Relaxed structures: Mg3Zn5S5Se3

In Mg3Zn5S5Se3, one Se atom in 6 (site 3 of 3) was replaced by P, Cl or As. All runs used one cell of 32 atoms, in which the atoms and the lattice relaxed.

Mg3Zn5S5Se3 (Pm), relaxed in r2SCAN+rVV10:
{"group": "Pm", "cell": {"a": 6.842, "b": 3.941, "c": 12.872, "beta": 90.01}, "sites": [["Mg", "1a", 0.3313, 0, 0.7522], ["Mg", "1a", 0.6685, 0, 0.2553], ["Mg", "1b", 0.4881, 0.5, 0.5008], ["S", "1a", 0.011, 0, 0.3143], ["S", "1a", 0.3236, 0, 0.5635], ["S", "1a", 0.9921, 0, 0.8132], ["S", "1b", 0.4911, 0.5, 0.3126], ["S", "1b", 0.5083, 0.5, 0.8118], ["Se", "1a", 0.6666, 0, 0.0577], ["Se", "1b", 0.167, 0.5, 0.0616], ["Se", "1b", 0.8409, 0.5, 0.5643], ["Zn", "1a", 0.0091, 0, 0.4966], ["Zn", "1a", 0.9995, 0, 0.9938], ["Zn", "1b", 0.1676, 0.5, 0.2538], ["Zn", "1b", 0.5002, 0.5, 0.9925], ["Zn", "1b", 0.8351, 0.5, 0.756]]}

Mg3Zn5S5Se3 (Pm), relaxed in r2SCANh:
{"group": "Pm", "cell": {"a": 6.862, "b": 3.954, "c": 12.912, "beta": 90.02}, "sites": [["Mg", "1a", 0.3313, 0, 0.7518], ["Mg", "1a", 0.6682, 0, 0.2552], ["Mg", "1b", 0.4883, 0.5, 0.5007], ["S", "1a", 0.0105, 0, 0.3144], ["S", "1a", 0.3243, 0, 0.5633], ["S", "1a", 0.9925, 0, 0.8132], ["S", "1b", 0.4916, 0.5, 0.3128], ["S", "1b", 0.5076, 0.5, 0.8117], ["Se", "1a", 0.6666, 0, 0.0577], ["Se", "1b", 0.167, 0.5, 0.0617], ["Se", "1b", 0.8408, 0.5, 0.5643], ["Zn", "1a", 0.0092, 0, 0.4969], ["Zn", "1a", 0.9996, 0, 0.9939], ["Zn", "1b", 0.1678, 0.5, 0.254], ["Zn", "1b", 0.5002, 0.5, 0.9925], ["Zn", "1b", 0.8348, 0.5, 0.756]]}

P substituting for Se (site 3 of 3) in Mg3Zn5S5Se3 (Pm), 1 in 6, spin-polarized, relaxed in r2SCAN:
32
Lattice="0 -7.8527 0 -6.8295 -3.9264 0.0012 0.0021 -3.9264 -12.9938" pbc="T T T"
Zn -3.473 -13.633 -12.879
Zn -6.71 -11.779 -12.902
Zn -3.473 -9.925 -12.879
Zn -6.826 -7.853 -12.917
S -6.779 -11.779 -10.568
S -6.778 -7.853 -10.581
S -3.471 -9.815 -10.549
S -3.471 -5.89 -10.549
Zn -5.703 -13.742 -9.813
Mg -2.262 -11.779 -9.761
Zn -5.703 -9.817 -9.813
Mg -2.262 -7.853 -9.763
Se -5.737 -9.815 -7.339
S -2.206 -7.853 -7.328
Se -5.737 -5.891 -7.339
S -2.208 -3.926 -7.332
Mg -3.33 -9.817 -6.497
Mg -3.33 -5.889 -6.497
Zn -0.063 -3.926 -6.45
Zn -0.058 -7.853 -6.448
S -3.351 -9.821 -4.075
S -0.069 -7.853 -4.088
S -3.351 -5.885 -4.075
S -0.072 -3.926 -4.101
Mg -4.561 -7.853 -3.287
Zn -1.146 -5.885 -3.304
Mg -4.56 -3.926 -3.304
Zn -1.146 -1.968 -3.304
P -4.56 -7.853 -0.797
Se -1.152 -5.876 -0.8
Se -1.152 -1.976 -0.8
Se -4.536 -3.926 -0.734

P substituting for Se (site 3 of 3) in Mg3Zn5S5Se3 (Pm), 1 in 6, spin-polarized, relaxed in PBEsol:
32
Lattice="0 -7.8101 0 -6.8013 -3.9051 0.0003 0.0004 -3.9051 -12.9355" pbc="T T T"
Zn -6.8 -7.81 -12.861
Zn -3.46 -13.558 -12.821
Zn -6.684 -11.715 -12.844
Zn -3.46 -9.873 -12.821
S -6.743 -11.715 -10.525
S -3.469 -9.761 -10.507
S -6.743 -7.81 -10.54
S -3.469 -5.859 -10.507
Zn -5.684 -13.668 -9.77
Zn -5.684 -9.763 -9.77
Mg -2.251 -11.715 -9.725
Mg -2.25 -7.81 -9.724
Se -5.721 -9.761 -7.309
S -2.186 -7.81 -7.297
Se -5.721 -5.859 -7.309
S -2.188 -3.905 -7.304
Mg -3.316 -9.764 -6.469
Mg -3.316 -5.856 -6.469
Zn -0.057 -7.81 -6.412
Zn -0.063 -3.905 -6.416
S -3.329 -9.768 -4.053
S -0.079 -7.81 -4.07
S -3.329 -5.853 -4.053
S -0.081 -3.905 -4.083
Mg -4.546 -7.81 -3.272
Zn -1.14 -5.853 -3.286
Mg -4.547 -3.905 -3.288
Zn -1.14 -1.958 -3.286
P -4.543 -7.81 -0.792
Se -1.149 -5.842 -0.796
Se -1.149 -1.968 -0.796
Se -4.515 -3.905 -0.723

P substituting for Se (site 3 of 3) in Mg3Zn5S5Se3 (Pm), 1 in 6, spin-polarized, relaxed in r2SCAN+rVV10:
32
Lattice="0 -7.8207 0 -6.8051 -3.9104 0.0008 0.0012 -3.9104 -12.9508" pbc="T T T"
Zn -6.689 -11.731 -12.86
Zn 0.002 -3.91 -12.877
Zn -3.461 -13.578 -12.836
Zn -3.461 -9.885 -12.836
S -6.756 -11.731 -10.534
S -3.46 -9.775 -10.516
S -6.754 -7.821 -10.549
S -3.46 -5.867 -10.516
Zn -5.685 -13.686 -9.781
Zn -5.685 -9.777 -9.781
Mg -2.253 -11.731 -9.73
Mg -2.254 -7.821 -9.731
Se -5.718 -9.775 -7.316
S -2.196 -7.821 -7.304
Se -5.718 -5.867 -7.316
S -2.199 -3.91 -7.31
Mg -3.319 -9.777 -6.476
Mg -3.319 -5.864 -6.476
Zn -0.057 -7.821 -6.423
Zn -0.062 -3.91 -6.426
S -3.337 -9.781 -4.062
S -0.069 -7.821 -4.072
S -3.337 -5.861 -4.062
S -0.072 -3.91 -4.086
Mg -4.545 -7.821 -3.279
Zn -1.141 -5.861 -3.29
Mg -4.545 -3.91 -3.292
Zn -1.141 -1.96 -3.29
P -4.546 -7.821 -0.797
Se -1.149 -5.851 -0.798
Se -1.149 -1.969 -0.798
Se -4.519 -3.91 -0.732

Cl substituting for Se (site 3 of 3) in Mg3Zn5S5Se3 (Pm), 1 in 6, relaxed in r2SCAN:
32
Lattice="0 -7.9474 0 -6.8777 -3.9737 0.0089 0.0168 -3.9737 -12.9756" pbc="T T T"
Zn -0.139 -7.947 -12.865
Zn -3.325 -9.805 -12.833
Zn -6.86 -7.947 -12.835
Zn -3.325 -6.09 -12.833
S -6.798 -11.921 -10.562
S -3.482 -9.943 -10.532
S -6.816 -7.947 -10.526
S -3.482 -5.952 -10.532
Zn -5.734 -13.913 -9.788
Zn -5.734 -9.929 -9.788
Mg -2.266 -11.921 -9.725
Mg -2.262 -7.947 -9.746
Se -5.778 -9.933 -7.316
S -2.228 -7.947 -7.31
Se -5.778 -5.962 -7.316
S -2.233 -3.974 -7.282
Mg -3.356 -9.926 -6.475
Zn -0.054 -7.947 -6.467
Mg -3.356 -5.969 -6.475
Zn -0.051 -3.974 -6.448
S -0.069 -7.947 -4.112
S -0.061 -3.974 -4.078
S -3.388 -9.918 -4.026
S -3.388 -5.977 -4.026
Zn -1.128 -5.966 -3.355
Zn -1.128 -1.981 -3.355
Mg -4.61 -7.947 -3.279
Mg -4.604 -3.974 -3.34
Cl -4.596 -7.947 -0.781
Se -1.12 -5.986 -0.84
Se -4.609 -3.974 -0.767
Se -1.12 -1.961 -0.84

Cl substituting for Se (site 3 of 3) in Mg3Zn5S5Se3 (Pm), 1 in 6, relaxed in PBEsol:
32
Lattice="0 -7.9071 0 -6.8552 -3.9535 0.0052 0.0099 -3.9535 -12.9065" pbc="T T T"
Zn -3.327 -9.765 -12.774
Zn -6.841 -7.907 -12.767
Zn -0.134 -7.907 -12.801
Zn -3.327 -6.049 -12.774
S -6.769 -11.861 -10.511
S -3.487 -9.894 -10.485
S -6.789 -7.907 -10.472
S -3.487 -5.92 -10.485
Zn -5.721 -13.843 -9.741
Mg -2.26 -11.861 -9.681
Zn -5.721 -9.879 -9.741
Mg -2.257 -7.907 -9.712
Se -5.766 -9.882 -7.282
S -2.211 -7.907 -7.28
Se -5.766 -5.932 -7.282
S -2.218 -3.954 -7.243
Mg -3.347 -9.873 -6.443
Zn -0.056 -7.907 -6.432
Mg -3.347 -5.942 -6.443
Zn -0.052 -3.954 -6.411
S -0.085 -7.907 -4.091
S -0.075 -3.954 -4.057
S -3.372 -9.864 -3.998
S -3.372 -5.95 -3.998
Mg -4.608 -7.907 -3.253
Zn -1.13 -5.936 -3.332
Mg -4.599 -3.954 -3.334
Zn -1.13 -1.971 -3.332
Se -1.115 -5.958 -0.833
Se -4.595 -3.954 -0.764
Se -1.115 -1.949 -0.833
Cl -4.581 -7.907 -0.748

Cl substituting for Se (site 3 of 3) in Mg3Zn5S5Se3 (Pm), 1 in 6, relaxed in r2SCAN+rVV10:
32
Lattice="0 -7.9113 0 -6.8482 -3.9556 0.0067 0.0126 -3.9556 -12.9179" pbc="T T T"
Zn -3.314 -9.758 -12.78
Zn -6.835 -7.911 -12.779
Zn -0.138 -7.911 -12.812
Zn -3.314 -6.064 -12.78
S -6.771 -11.867 -10.519
S -3.472 -9.9 -10.49
S -6.791 -7.911 -10.48
S -3.472 -5.923 -10.49
Zn -5.715 -13.849 -9.748
Mg -2.261 -11.867 -9.68
Zn -5.715 -9.884 -9.748
Mg -2.257 -7.911 -9.71
Se -5.753 -9.888 -7.286
S -2.222 -7.911 -7.283
Se -5.753 -5.935 -7.286
S -2.225 -3.956 -7.247
Mg -3.344 -9.879 -6.443
Zn -0.059 -7.911 -6.44
Mg -3.344 -5.943 -6.443
Zn -0.051 -3.956 -6.416
S -0.074 -7.911 -4.095
S -0.06 -3.956 -4.056
S -3.374 -9.871 -4.003
S -3.374 -5.952 -4.003
Mg -4.592 -7.911 -3.251
Zn -1.123 -5.939 -3.343
Mg -4.59 -3.956 -3.331
Zn -1.123 -1.972 -3.343
Cl -4.571 -7.911 -0.763
Se -1.114 -5.961 -0.841
Se -4.592 -3.956 -0.771
Se -1.114 -1.951 -0.841

Cl substituting for Se (site 3 of 3) in Mg3Zn5S5Se3 (Pm), 1 in 6, relaxed in HSE06:
32
Lattice="0 -7.9877 0 -6.9169 -3.9939 0.0053 0.01 -3.9939 -13.0241" pbc="T T T"
Zn -3.378 -9.888 -12.89
Zn -0.109 -7.988 -12.922
Zn -3.378 -6.088 -12.89
Zn 0.011 -3.994 -12.902
S -6.85 -11.982 -10.592
S -3.496 -9.987 -10.561
S -6.865 -7.988 -10.566
S -3.496 -5.988 -10.561
Zn -5.768 -13.985 -9.825
Mg -2.284 -11.982 -9.769
Zn -5.768 -9.978 -9.825
Mg -2.278 -7.988 -9.759
Se -5.805 -9.984 -7.341
S -2.247 -7.988 -7.319
Se -5.805 -5.991 -7.341
S -2.253 -3.994 -7.321
Mg -3.376 -9.982 -6.506
Zn -0.052 -7.988 -6.483
Mg -3.376 -5.993 -6.506
Zn -0.056 -3.994 -6.482
S -3.411 -9.976 -4.056
S -0.061 -7.988 -4.11
S -3.411 -6 -4.056
S -0.066 -3.994 -4.098
Mg -4.636 -7.988 -3.343
Zn -1.147 -5.996 -3.35
Mg -4.626 -3.994 -3.349
Zn -1.147 -1.991 -3.35
Cl -4.628 -7.988 -0.843
Se -1.138 -6.01 -0.827
Se -4.627 -3.994 -0.765
Se -1.138 -1.977 -0.827

As substituting for Se (site 3 of 3) in Mg3Zn5S5Se3 (Pm), 1 in 6, spin-polarized, relaxed in r2SCAN:
32
Lattice="0 -7.8687 0 -6.8468 -3.9343 0.0023 0.0042 -3.9343 -13.0223" pbc="T T T"
Zn -3.447 -13.713 -12.877
Zn -6.787 -11.803 -12.902
Zn -3.447 -9.893 -12.877
Zn 0.005 -3.934 -12.946
S -6.801 -11.803 -10.57
S -6.792 -7.869 -10.604
S -3.476 -9.827 -10.55
S -3.476 -5.911 -10.55
Zn -5.718 -13.771 -9.829
Mg -2.263 -11.803 -9.793
Zn -5.718 -9.835 -9.829
Mg -2.263 -7.869 -9.754
Se -5.753 -9.835 -7.351
Se -5.753 -5.902 -7.351
S -2.21 -3.934 -7.364
S -2.209 -7.869 -7.322
Mg -3.336 -9.846 -6.523
Zn -0.054 -7.869 -6.454
Mg -3.336 -5.892 -6.523
Zn -0.068 -3.934 -6.475
S -3.353 -9.853 -4.101
S -0.066 -7.869 -4.091
S -3.353 -5.885 -4.101
S -0.083 -3.934 -4.125
Mg -4.572 -7.869 -3.378
Zn -1.149 -5.896 -3.314
Mg -4.569 -3.934 -3.308
Zn -1.149 -1.972 -3.314
As -4.573 -7.869 -0.827
Se -1.154 -5.892 -0.803
Se -1.154 -1.976 -0.803
Se -4.553 -3.934 -0.735

As substituting for Se (site 3 of 3) in Mg3Zn5S5Se3 (Pm), 1 in 6, spin-polarized, relaxed in PBEsol:
32
Lattice="0 -7.8284 0 -6.8191 -3.9142 0.0012 0.002 -3.9142 -12.9619" pbc="T T T"
Zn 0.003 -3.914 -12.886
Zn -3.436 -13.643 -12.815
Zn -6.762 -11.743 -12.841
Zn -3.436 -9.843 -12.815
S -6.757 -7.828 -10.56
S -6.766 -11.743 -10.524
S -3.476 -9.775 -10.504
S -3.476 -5.882 -10.504
Zn -5.701 -13.702 -9.784
Mg -2.254 -11.743 -9.76
Zn -5.701 -9.784 -9.784
Mg -2.252 -7.828 -9.712
Se -5.737 -9.785 -7.319
S -2.189 -7.828 -7.288
Se -5.737 -5.872 -7.319
S -2.19 -3.914 -7.339
Mg -3.322 -9.798 -6.496
Mg -3.322 -5.859 -6.496
Zn -0.053 -7.828 -6.416
Zn -0.069 -3.914 -6.439
S -3.33 -9.804 -4.079
S -0.076 -7.828 -4.07
S -3.33 -5.852 -4.079
S -0.094 -3.914 -4.106
Mg -4.557 -7.828 -3.373
Zn -1.143 -5.867 -3.295
Mg -4.556 -3.914 -3.291
Zn -1.143 -1.962 -3.295
As -4.555 -7.828 -0.827
Se -1.15 -5.861 -0.798
Se -1.15 -1.967 -0.798
Se -4.533 -3.914 -0.724

As substituting for Se (site 3 of 3) in Mg3Zn5S5Se3 (Pm), 1 in 6, spin-polarized, relaxed in r2SCAN+rVV10:
32
Lattice="0 -7.8352 0 -6.8249 -3.9176 0.001 0.0018 -3.9176 -12.978" pbc="T T T"
Zn -6.769 -11.753 -12.858
Zn -6.821 -7.835 -12.902
Zn -3.436 -13.658 -12.833
Zn -3.436 -9.847 -12.833
S -6.772 -7.835 -10.571
S -6.78 -11.753 -10.535
S -3.469 -9.784 -10.515
S -3.469 -5.887 -10.515
Zn -5.703 -13.713 -9.796
Mg -2.257 -11.753 -9.763
Zn -5.703 -9.792 -9.796
Mg -2.256 -7.835 -9.721
Se -5.735 -9.794 -7.328
S -2.2 -7.835 -7.297
Se -5.735 -5.877 -7.328
S -2.201 -3.918 -7.343
Mg -3.327 -9.805 -6.502
Mg -3.327 -5.866 -6.502
Zn -0.069 -3.918 -6.451
Zn -0.054 -7.835 -6.428
S -3.341 -9.811 -4.087
S -0.068 -7.835 -4.074
S -3.341 -5.859 -4.087
S -0.086 -3.918 -4.111
Mg -4.56 -7.835 -3.373
Zn -1.146 -5.871 -3.299
Mg -4.557 -3.918 -3.296
Zn -1.146 -1.964 -3.299
As -4.56 -7.835 -0.828
Se -1.152 -5.867 -0.802
Se -1.152 -1.968 -0.802
Se -4.539 -3.918 -0.734
